Relaxed structures: Cd3Sn2Se2Te3

Biaxial strain was applied to Cd3Sn2Se2Te3 in the (001) plane. Positive strain is tensile. Indices refer to the conventional cell of the ordered crystal (C2/m). The atoms and the rest of the lattice relaxed, so that the only stress is the imposed one.

Cd3Sn2Se2Te3 (C2/m), unstable to distortion according to a learned potential, relaxed in r2SCAN:
{"group": "C2/m", "cell": {"a": 14.19, "b": 4.327, "c": 10.549, "beta": 120.53}, "sites": [["Cd", "2a", 0, 0, 0], ["Cd", "4i", 0.1943, 0, 0.8181], ["Se", "4i", 0.1046, 0.5, 0.8995], ["Sn", "4i", 0.093, 0.5, 0.3823], ["Te", "2c", 0, 0, 0.5], ["Te", "4i", 0.1984, 0, 0.2753]]}

Cd3Sn2Se2Te3 (C2/m), -1.5% biaxial strain in the (001) plane, relaxed in r2SCAN:
{"group": "C2/m", "cell": {"a": 13.974, "b": 4.262, "c": 10.655, "beta": 120.06}, "sites": [["Cd", "2a", 0, 0, 0], ["Cd", "4i", 0.1943, 0, 0.8184], ["Se", "4i", 0.1024, 0.5, 0.8985], ["Sn", "4i", 0.0934, 0.5, 0.3819], ["Te", "2c", 0, 0, 0.5], ["Te", "4i", 0.1992, 0, 0.2734]]}

Cd3Sn2Se2Te3 (C2/m), -1.5% biaxial strain in the (001) plane, relaxed in PBEsol:
{"group": "C2/m", "cell": {"a": 13.771, "b": 4.206, "c": 10.458, "beta": 119.98}, "sites": [["Cd", "2a", 0, 0, 0], ["Cd", "4i", 0.1918, 0, 0.819], ["Se", "4i", 0.1021, 0.5, 0.9051], ["Sn", "4i", 0.0971, 0.5, 0.3845], ["Te", "2c", 0, 0, 0.5], ["Te", "4i", 0.2042, 0, 0.2798]]}

Cd3Sn2Se2Te3 (C2/m), -1.5% biaxial strain in the (001) plane, relaxed in HSE06:
{"group": "C2/m", "cell": {"a": 13.975, "b": 4.261, "c": 10.672, "beta": 120.09}, "sites": [["Cd", "2a", 0, 0, 0], ["Cd", "4i", 0.1942, 0, 0.8176], ["Se", "4i", 0.1026, 0.5, 0.8964], ["Sn", "4i", 0.0927, 0.5, 0.3812], ["Te", "2c", 0, 0, 0.5], ["Te", "4i", 0.1982, 0, 0.2711]]}

Cd3Sn2Se2Te3 (C2/m), -0.75% biaxial strain in the (001) plane, relaxed in r2SCAN:
{"group": "C2/m", "cell": {"a": 14.081, "b": 4.294, "c": 10.6, "beta": 120.27}, "sites": [["Cd", "2a", 0, 0, 0], ["Cd", "4i", 0.1943, 0, 0.8182], ["Se", "4i", 0.1035, 0.5, 0.899], ["Sn", "4i", 0.0932, 0.5, 0.382], ["Te", "2c", 0, 0, 0.5], ["Te", "4i", 0.1988, 0, 0.2743]]}

Cd3Sn2Se2Te3 (C2/m), -0.75% biaxial strain in the (001) plane, relaxed in PBEsol:
{"group": "C2/m", "cell": {"a": 13.875, "b": 4.238, "c": 10.398, "beta": 120.1}, "sites": [["Cd", "2a", 0, 0, 0], ["Cd", "4i", 0.1918, 0, 0.8188], ["Se", "4i", 0.1029, 0.5, 0.9052], ["Sn", "4i", 0.0968, 0.5, 0.3845], ["Te", "2c", 0, 0, 0.5], ["Te", "4i", 0.2036, 0, 0.2799]]}

Cd3Sn2Se2Te3 (C2/m), -0.75% biaxial strain in the (001) plane, relaxed in HSE06:
{"group": "C2/m", "cell": {"a": 14.081, "b": 4.294, "c": 10.615, "beta": 120.31}, "sites": [["Cd", "2a", 0, 0, 0], ["Cd", "4i", 0.1943, 0, 0.8175], ["Se", "4i", 0.1039, 0.5, 0.8971], ["Sn", "4i", 0.0924, 0.5, 0.3813], ["Te", "2c", 0, 0, 0.5], ["Te", "4i", 0.1979, 0, 0.2723]]}

Cd3Sn2Se2Te3 (C2/m), +0.75% biaxial strain in the (001) plane, relaxed in r2SCAN:
{"group": "C2/m", "cell": {"a": 14.293, "b": 4.359, "c": 10.513, "beta": 120.79}, "sites": [["Cd", "2a", 0, 0, 0], ["Cd", "4i", 0.1943, 0, 0.8181], ["Se", "4i", 0.1058, 0.5, 0.8998], ["Sn", "4i", 0.0926, 0.5, 0.3822], ["Te", "2c", 0, 0, 0.5], ["Te", "4i", 0.1978, 0, 0.276]]}

Cd3Sn2Se2Te3 (C2/m), +0.75% biaxial strain in the (001) plane, relaxed in PBEsol:
{"group": "C2/m", "cell": {"a": 14.085, "b": 4.303, "c": 10.292, "beta": 120.4}, "sites": [["Cd", "2a", 0, 0, 0], ["Cd", "4i", 0.1919, 0, 0.8185], ["Se", "4i", 0.1045, 0.5, 0.9055], ["Sn", "4i", 0.0962, 0.5, 0.3845], ["Te", "2c", 0, 0, 0.5], ["Te", "4i", 0.2024, 0, 0.2802]]}

Cd3Sn2Se2Te3 (C2/m), +0.75% biaxial strain in the (001) plane, relaxed in HSE06:
{"group": "C2/m", "cell": {"a": 14.294, "b": 4.359, "c": 10.529, "beta": 120.83}, "sites": [["Cd", "2a", 0, 0, 0], ["Cd", "4i", 0.1944, 0, 0.8174], ["Se", "4i", 0.1066, 0.5, 0.8978], ["Sn", "4i", 0.0916, 0.5, 0.3813], ["Te", "2c", 0, 0, 0.5], ["Te", "4i", 0.1967, 0, 0.274]]}

Cd3Sn2Se2Te3 (C2/m), +1.5% biaxial strain in the (001) plane, relaxed in r2SCAN:
{"group": "C2/m", "cell": {"a": 14.399, "b": 4.392, "c": 10.482, "beta": 121.07}, "sites": [["Cd", "2a", 0, 0, 0], ["Cd", "4i", 0.1942, 0, 0.8181], ["Se", "4i", 0.107, 0.5, 0.8999], ["Sn", "4i", 0.0923, 0.5, 0.3821], ["Te", "2c", 0, 0, 0.5], ["Te", "4i", 0.197, 0, 0.2765]]}

Cd3Sn2Se2Te3 (C2/m), +1.5% biaxial strain in the (001) plane, relaxed in PBEsol:
{"group": "C2/m", "cell": {"a": 14.19, "b": 4.335, "c": 10.246, "beta": 120.59}, "sites": [["Cd", "2a", 0, 0, 0], ["Cd", "4i", 0.1919, 0, 0.8184], ["Se", "4i", 0.1054, 0.5, 0.9056], ["Sn", "4i", 0.096, 0.5, 0.3844], ["Te", "2c", 0, 0, 0.5], ["Te", "4i", 0.2018, 0, 0.2804]]}

Cd3Sn2Se2Te3 (C2/m), +1.5% biaxial strain in the (001) plane, relaxed in HSE06:
{"group": "C2/m", "cell": {"a": 14.4, "b": 4.391, "c": 10.499, "beta": 121.13}, "sites": [["Cd", "2a", 0, 0, 0], ["Cd", "4i", 0.1943, 0, 0.8174], ["Se", "4i", 0.108, 0.5, 0.8979], ["Sn", "4i", 0.0912, 0.5, 0.3811], ["Te", "2c", 0, 0, 0.5], ["Te", "4i", 0.1958, 0, 0.2746]]}

Cd3Sn2Se2Te3 (C2/m), +1.5% biaxial strain in the (001) plane, other dimensions held, relaxed in r2SCAN:
{"group": "C2/m", "cell": {"a": 14.4, "b": 4.392, "c": 10.592, "beta": 120.88}, "sites": [["Cd", "2a", 0, 0, 0], ["Cd", "4i", 0.1949, 0, 0.8173], ["Se", "4i", 0.107, 0.5, 0.8969], ["Sn", "4i", 0.0903, 0.5, 0.3799], ["Te", "2c", 0, 0, 0.5], ["Te", "4i", 0.1954, 0, 0.273]]}

Cd3Sn2Se2Te3 (C2/m), +1.5% biaxial strain in the (001) plane, other dimensions held, relaxed in PBEsol:
{"group": "C2/m", "cell": {"a": 14.19, "b": 4.335, "c": 10.383, "beta": 120.62}, "sites": [["Cd", "2a", 0, 0, 0], ["Cd", "4i", 0.1924, 0, 0.8185], ["Se", "4i", 0.1055, 0.5, 0.9038], ["Sn", "4i", 0.0953, 0.5, 0.3839], ["Te", "2c", 0, 0, 0.5], ["Te", "4i", 0.2009, 0, 0.2788]]}

Cd3Sn2Se2Te3 (C2/m), +1.5% biaxial strain in the (001) plane, other dimensions held, relaxed in HSE06:
{"group": "C2/m", "cell": {"a": 14.4, "b": 4.391, "c": 10.602, "beta": 120.93}, "sites": [["Cd", "2a", 0, 0, 0], ["Cd", "4i", 0.1952, 0, 0.8163], ["Se", "4i", 0.108, 0.5, 0.8944], ["Sn", "4i", 0.089, 0.5, 0.3788], ["Te", "2c", 0, 0, 0.5], ["Te", "4i", 0.194, 0, 0.2708]]}
